Relaxed structures: Pb2BO3Br

In Pb2BO3Br, every Pb atom was replaced by Sr, Sn or Ba. Each began in the structure of Pb2BO3Br, and the atoms and the lattice relaxed within its symmetry.

Pb2BO3Br (P321), relaxed in PBEsol (VASP):
{"group": "P321", "cell": {"a": 4.983, "c": 6.6}, "sites": [["B", "1a", 0, 0, 0], ["Br", "1b", 0, 0, 0.5], ["O", "3e", 0, 0.7222, 0], ["Pb", "2d", "1/3", "2/3", 0.2159]]}

Pb2BO3Br (P321), relaxed in vdW-DF3-opt2 (Quantum ESPRESSO):
{"group": "P321", "cell": {"a": 5.0, "c": 6.679}, "sites": [["B", "1a", 0, 0, 0], ["Br", "1b", 0, 0, 0.5], ["O", "3e", 0, 0.7228, 0], ["Pb", "2d", "1/3", "2/3", 0.2151]]}

Pb2BO3Br (P321), relaxed in LAK (VASP):
{"group": "P321", "cell": {"a": 5.03, "c": 6.878}, "sites": [["B", "1a", 0, 0, 0], ["Br", "1b", 0, 0, 0.5], ["O", "3e", 0, 0.7251, 0], ["Pb", "2d", "1/3", "2/3", 0.2077]]}

Pb2BO3Br (P321), relaxed in HSE06 (VASP):
{"group": "P321", "cell": {"a": 4.998, "c": 6.855}, "sites": [["B", "1a", 0, 0, 0], ["Br", "1b", 0, 0, 0.5], ["O", "3e", 0, 0.7244, 0], ["Pb", "2d", "1/3", "2/3", 0.2074]]}

Pb2BO3Br (P321), relaxed in AM05 (SIESTA):
{"group": "P321", "cell": {"a": 5.033, "c": 6.727}, "sites": [["B", "1a", 0, 0, 0], ["Br", "1b", 0, 0, 0.5], ["O", "3e", 0, 0.7231, 0], ["Pb", "2d", "1/3", "2/3", 0.2149]]}

Sr2BO3Br (P321), unstable to distortion according to a learned potential, relaxed in PBEsol (VASP):
{"group": "P321", "cell": {"a": 5.107, "c": 6.819}, "sites": [["B", "1a", 0, 0, 0], ["Br", "1b", 0, 0, 0.5], ["O", "3e", 0, 0.7296, 0], ["Sr", "2d", "1/3", "2/3", 0.1991]]}

Sr2BO3Br (P321), unstable to distortion according to a learned potential, relaxed in vdW-DF3-opt2 (Quantum ESPRESSO):
{"group": "P321", "cell": {"a": 5.101, "c": 6.826}, "sites": [["B", "1a", 0, 0, 0], ["Br", "1b", 0, 0, 0.5], ["O", "3e", 0, 0.7291, 0], ["Sr", "2d", "1/3", "2/3", 0.2012]]}

Sr2BO3Br (P321), unstable to distortion according to a learned potential, relaxed in LAK (VASP):
{"group": "P321", "cell": {"a": 5.143, "c": 6.9}, "sites": [["B", "1a", 0, 0, 0], ["Br", "1b", 0, 0, 0.5], ["O", "3e", 0, 0.732, 0], ["Sr", "2d", "1/3", "2/3", 0.2002]]}

Sr2BO3Br (P321), unstable to distortion according to a learned potential, relaxed in HSE06 (VASP):
{"group": "P321", "cell": {"a": 5.145, "c": 7.005}, "sites": [["B", "1a", 0, 0, 0], ["Br", "1b", 0, 0, 0.5], ["O", "3e", 0, 0.733, 0], ["Sr", "2d", "1/3", "2/3", 0.1926]]}

Sr2BO3Br (P321), unstable to distortion according to a learned potential, relaxed in AM05 (SIESTA):
{"group": "P321", "cell": {"a": 5.117, "c": 6.973}, "sites": [["B", "1a", 0, 0, 0], ["Br", "1b", 0, 0, 0.5], ["O", "3e", 0, 0.7285, 0], ["Sr", "2d", "1/3", "2/3", 0.1965]]}

Sn2BO3Br (P321), relaxed in PBEsol (VASP):
{"group": "P321", "cell": {"a": 4.869, "c": 6.445}, "sites": [["B", "1a", 0, 0, 0], ["Br", "1b", 0, 0, 0.5], ["O", "3e", 0, 0.715, 0], ["Sn", "2d", "1/3", "2/3", 0.2138]]}

Sn2BO3Br (P321), relaxed in vdW-DF3-opt2 (Quantum ESPRESSO):
{"group": "P321", "cell": {"a": 4.89, "c": 6.549}, "sites": [["B", "1a", 0, 0, 0], ["Br", "1b", 0, 0, 0.5], ["O", "3e", 0, 0.716, 0], ["Sn", "2d", "1/3", "2/3", 0.2122]]}

Sn2BO3Br (P321), relaxed in LAK (VASP):
{"group": "P321", "cell": {"a": 4.91, "c": 6.834}, "sites": [["B", "1a", 0, 0, 0], ["Br", "1b", 0, 0, 0.5], ["O", "3e", 0, 0.7178, 0], ["Sn", "2d", "1/3", "2/3", 0.2019]]}

Sn2BO3Br (P321), relaxed in AM05 (SIESTA):
{"group": "P321", "cell": {"a": 4.914, "c": 6.53}, "sites": [["B", "1a", 0, 0, 0], ["Br", "1b", 0, 0, 0.5], ["O", "3e", 0, 0.716, 0], ["Sn", "2d", "1/3", "2/3", 0.2144]]}

Ba2BO3Br (P321), unstable to distortion according to a learned potential, relaxed in PBEsol (VASP):
{"group": "P321", "cell": {"a": 5.229, "c": 7.144}, "sites": [["B", "1a", 0, 0, 0], ["Ba", "2d", "1/3", "2/3", 0.2101], ["Br", "1b", 0, 0, 0.5], ["O", "3e", 0, 0.7354, 0]]}

Ba2BO3Br (P321), unstable to distortion according to a learned potential, relaxed in vdW-DF3-opt2 (Quantum ESPRESSO):
{"group": "P321", "cell": {"a": 5.262, "c": 7.186}, "sites": [["B", "1a", 0, 0, 0], ["Ba", "2d", "1/3", "2/3", 0.213], ["Br", "1b", 0, 0, 0.5], ["O", "3e", 0, 0.7368, 0]]}

Ba2BO3Br (P321), unstable to distortion according to a learned potential, relaxed in LAK (VASP):
{"group": "P321", "cell": {"a": 5.289, "c": 7.254}, "sites": [["B", "1a", 0, 0, 0], ["Ba", "2d", "1/3", "2/3", 0.2104], ["Br", "1b", 0, 0, 0.5], ["O", "3e", 0, 0.7388, 0]]}

Ba2BO3Br (P321), unstable to distortion according to a learned potential, relaxed in HSE06 (VASP):
{"group": "P321", "cell": {"a": 5.277, "c": 7.368}, "sites": [["B", "1a", 0, 0, 0], ["Ba", "2d", "1/3", "2/3", 0.2029], ["Br", "1b", 0, 0, 0.5], ["O", "3e", 0, 0.7391, 0]]}

Ba2BO3Br (P321), unstable to distortion according to a learned potential, relaxed in AM05 (SIESTA):
{"group": "P321", "cell": {"a": 5.246, "c": 7.359}, "sites": [["B", "1a", 0, 0, 0], ["Ba", "2d", "1/3", "2/3", 0.2061], ["Br", "1b", 0, 0, 0.5], ["O", "3e", 0, 0.7347, 0]]}

Sn2BO3Br (P321), held on the lattice of Pb2BO3Br, relaxed in r2SCAN (VASP):
{"group": "P321", "cell": {"a": 4.996, "c": 6.767}, "sites": [["B", "1a", 0, 0, 0], ["Br", "1b", 0, 0, 0.5], ["O", "3e", 0, 0.7217, 0], ["Sn", "2d", "1/3", "2/3", 0.1982]]}

Sn2BO3Br (P321), held on the lattice of Pb2BO3Br, relaxed in PBEsol (VASP):
{"group": "P321", "cell": {"a": 4.983, "c": 6.6}, "sites": [["B", "1a", 0, 0, 0], ["Br", "1b", 0, 0, 0.5], ["O", "3e", 0, 0.7203, 0], ["Sn", "2d", "1/3", "2/3", 0.2037]]}

Sn2BO3Br (P321), held on the lattice of Pb2BO3Br, relaxed in vdW-DF3-opt2 (Quantum ESPRESSO):
{"group": "P321", "cell": {"a": 5.0, "c": 6.679}, "sites": [["B", "1a", 0, 0, 0], ["Br", "1b", 0, 0, 0.5], ["O", "3e", 0, 0.7211, 0], ["Sn", "2d", "1/3", "2/3", 0.2035]]}

Sn2BO3Br (P321), held on the lattice of Pb2BO3Br, relaxed in LAK (VASP):
{"group": "P321", "cell": {"a": 5.03, "c": 6.878}, "sites": [["B", "1a", 0, 0, 0], ["Br", "1b", 0, 0, 0.5], ["O", "3e", 0, 0.7231, 0], ["Sn", "2d", "1/3", "2/3", 0.1953]]}

Sn2BO3Br (P321), held on the lattice of Pb2BO3Br, relaxed in HSE06 (VASP):
{"group": "P321", "cell": {"a": 4.998, "c": 6.854}, "sites": [["B", "1a", 0, 0, 0], ["Br", "1b", 0, 0, 0.5], ["O", "3e", 0, 0.7225, 0], ["Sn", "2d", "1/3", "2/3", 0.1957]]}

Sn2BO3Br (P321), held on the lattice of Pb2BO3Br, relaxed in AM05 (SIESTA):
{"group": "P321", "cell": {"a": 5.033, "c": 6.727}, "sites": [["B", "1a", 0, 0, 0], ["Br", "1b", 0, 0, 0.5], ["O", "3e", 0, 0.7214, 0], ["Sn", "2d", "1/3", "2/3", 0.2032]]}
